Computed properties of CaMg2NBi (P4/mmm)

This crystal was built from CaMg2NSb (P4/mmm) by replacing Sb by Bi.

How was it computed?
We optimised the atoms and lattice with plane-wave r2SCAN in VASP, keeping the symmetry. For comparison we relaxed it with PBEsol (VASP), the machine-learned potential PET-OMAD-S and r2SCAN+D3(BJ) (GPAW).

Computing times, on virtual CPUs of a shared Intel Xeon server
Method | k-points | One run
r2SCAN (VASP) | 5×5×5 | not given
PBEsol (VASP) | 5×5×5 | not given
r2SCAN+D3(BJ) (GPAW) | 5×5×5 | 94 s on 2 CPUs
mTASK (VASP) | 5×5×5 | not given
MN15 (VASP) | 3×3×3 | not given
PET-OMAD-S | n/a | under 1 s on 1 CPU
One run is the wall time to compute the 5-atom cell from scratch, at fixed geometry with those k-points, plus any analysis of its bands, orbitals and charges, which differs between methods.

Spin-orbit coupling is left out of the properties listed below, though the crystal holds Bi. Optical values are for the mean permittivity over polarisations, from direct transitions, broadened by 0.1 eV or more, and lack excitons, local fields and phonons. They have a k-mesh of their own (14×14×14), which can leave them a few per cent off. In tests on known crystals, the index and extinction at 193 nm were typically 0.1 off, and at times 0.6.

Where are the atoms?
{"space_group": "P4/mmm (No. 123)", "abc_angstrom": [4.433, 4.433, 4.875], "angles": [90, 90, 90], "sites": [["N", "1b", 0, 0, 0.5], ["Mg", "2e", 0, 0.5, 0.5], ["Ca", "1a", 0, 0, 0], ["Bi", "1c", 0.5, 0.5, 0]]}

What does the calculation predict?
Property | r2SCAN | PBEsol | PET-OMAD-S | r2SCAN+D3(BJ)
Band gap (eV) | 0.00 | 0.00 | n/a | 0.13
Formation energy (eV/atom) | −0.819 | −0.757 | −0.751 | −0.850
Volume per atom (Å³) | 19.16 | 18.92 | 18.91 | 18.86
Reflectance at 589 nm (%) | 35.5 | 42.0 | n/a | n/a
Refractive index at 589 nm | 3.73 | 4.21 | n/a | n/a
Extinction coefficient at 193 nm | 1.90 | 2.15 | n/a | n/a

It has no band gap in r2SCAN. MN15 typically makes a semiconductor's gap 1.1 eV too wide. The hybrid MN15 in the program VASP disagrees on the band gap, giving 1.65 eV. mTASK in the program VASP disagrees on the band gap, giving 0.87 eV.

What is known of its stability?
At 0 K, PBEsol finds no imaginary vibration at the zone centre.